Relaxed structures: RuRh

Biaxial strain was applied to RuRh in the (010) plane. Positive strain is tensile. Indices refer to the conventional cell of the ordered crystal (C2). On the hexagonal axes of the simpler crystal in which Ru and Rh aren't told apart, (010) is of the type {10-10}. The atoms and the rest of the lattice relaxed, so that the only stress is the imposed one.

RuRh (C2), relaxed in r2SCAN (VASP):
{"group": "C2", "cell": {"a": 8.125, "b": 4.69, "c": 5.071, "beta": 122.1}, "sites": [["Rh", "2a", 0, 0.7508, 0], ["Rh", "4c", 0.1659, 0.4158, 0.4992], ["Ru", "2b", 0, 0.9174, 0.5], ["Ru", "4c", 0.1676, 0.2501, 0.0019]]}

RuRh (C2), -1% biaxial strain in the (010) plane, relaxed in r2SCAN (VASP):
{"group": "C2", "cell": {"a": 8.044, "b": 4.724, "c": 5.02, "beta": 122.1}, "sites": [["Rh", "2a", 0, 0.7503, 0], ["Rh", "4c", 0.1659, 0.4163, 0.4992], ["Ru", "2b", 0, 0.9182, 0.5], ["Ru", "4c", 0.1674, 0.2494, 0.002]]}

RuRh (C2), -1% biaxial strain in the (010) plane, relaxed in PBEsol (GPAW):
{"group": "C2", "cell": {"a": 8.004, "b": 4.699, "c": 4.999, "beta": 122.07}, "sites": [["Rh", "2a", 0, 0.7504, 0], ["Rh", "4c", 0.1659, 0.4164, 0.4992], ["Ru", "2b", 0, 0.9183, 0.5], ["Ru", "4c", 0.1675, 0.2493, 0.0018]]}

RuRh (C2), -0.5% biaxial strain in the (010) plane, relaxed in r2SCAN (VASP):
{"group": "C2", "cell": {"a": 8.085, "b": 4.707, "c": 5.045, "beta": 122.1}, "sites": [["Rh", "2a", 0, 0.7505, 0], ["Rh", "4c", 0.1659, 0.4161, 0.4992], ["Ru", "2b", 0, 0.9178, 0.5], ["Ru", "4c", 0.1675, 0.2498, 0.002]]}

RuRh (C2), -0.5% biaxial strain in the (010) plane, relaxed in PBEsol (GPAW):
{"group": "C2", "cell": {"a": 8.044, "b": 4.683, "c": 5.024, "beta": 122.07}, "sites": [["Rh", "2a", 0, 0.7506, 0], ["Rh", "4c", 0.1659, 0.4161, 0.4992], ["Ru", "2b", 0, 0.9179, 0.5], ["Ru", "4c", 0.1675, 0.2496, 0.0018]]}

RuRh (C2), +0.5% biaxial strain in the (010) plane, relaxed in r2SCAN (VASP):
{"group": "C2", "cell": {"a": 8.166, "b": 4.675, "c": 5.096, "beta": 122.1}, "sites": [["Rh", "2a", 0, 0.751, 0], ["Rh", "4c", 0.1658, 0.4156, 0.4991], ["Ru", "2b", 0, 0.9171, 0.5], ["Ru", "4c", 0.1677, 0.2504, 0.0019]]}

RuRh (C2), +0.5% biaxial strain in the (010) plane, relaxed in PBEsol (GPAW):
{"group": "C2", "cell": {"a": 8.125, "b": 4.651, "c": 5.074, "beta": 122.07}, "sites": [["Rh", "2a", 0, 0.7511, 0], ["Rh", "4c", 0.1658, 0.4155, 0.4991], ["Ru", "2b", 0, 0.9172, 0.5], ["Ru", "4c", 0.1677, 0.2503, 0.0017]]}

RuRh (C2), +1% biaxial strain in the (010) plane, relaxed in r2SCAN (VASP):
{"group": "C2", "cell": {"a": 8.207, "b": 4.659, "c": 5.121, "beta": 122.1}, "sites": [["Rh", "2a", 0, 0.7512, 0], ["Rh", "4c", 0.1658, 0.4153, 0.4991], ["Ru", "2b", 0, 0.9168, 0.5], ["Ru", "4c", 0.1678, 0.2507, 0.0019]]}

RuRh (C2), +1% biaxial strain in the (010) plane, relaxed in PBEsol (GPAW):
{"group": "C2", "cell": {"a": 8.166, "b": 4.636, "c": 5.1, "beta": 122.07}, "sites": [["Rh", "2a", 0, 0.7513, 0], ["Rh", "4c", 0.1658, 0.4153, 0.4991], ["Ru", "2b", 0, 0.9168, 0.5], ["Ru", "4c", 0.1678, 0.2506, 0.0016]]}

RuRh (C2), +1% biaxial strain in the (010) plane, other dimensions held, relaxed in r2SCAN (VASP):
{"group": "C2", "cell": {"a": 8.207, "b": 4.691, "c": 5.121, "beta": 122.1}, "sites": [["Rh", "2a", 0, 0.7511, 0], ["Rh", "4c", 0.1657, 0.4155, 0.4991], ["Ru", "2b", 0, 0.9172, 0.5], ["Ru", "4c", 0.1678, 0.2504, 0.002]]}

RuRh (C2), +1% biaxial strain in the (010) plane, other dimensions held, relaxed in PBEsol (GPAW):
{"group": "C2", "cell": {"a": 8.166, "b": 4.667, "c": 5.1, "beta": 122.07}, "sites": [["Rh", "2a", 0, 0.7512, 0], ["Rh", "4c", 0.1658, 0.4155, 0.4991], ["Ru", "2b", 0, 0.9172, 0.5], ["Ru", "4c", 0.1677, 0.2503, 0.0017]]}
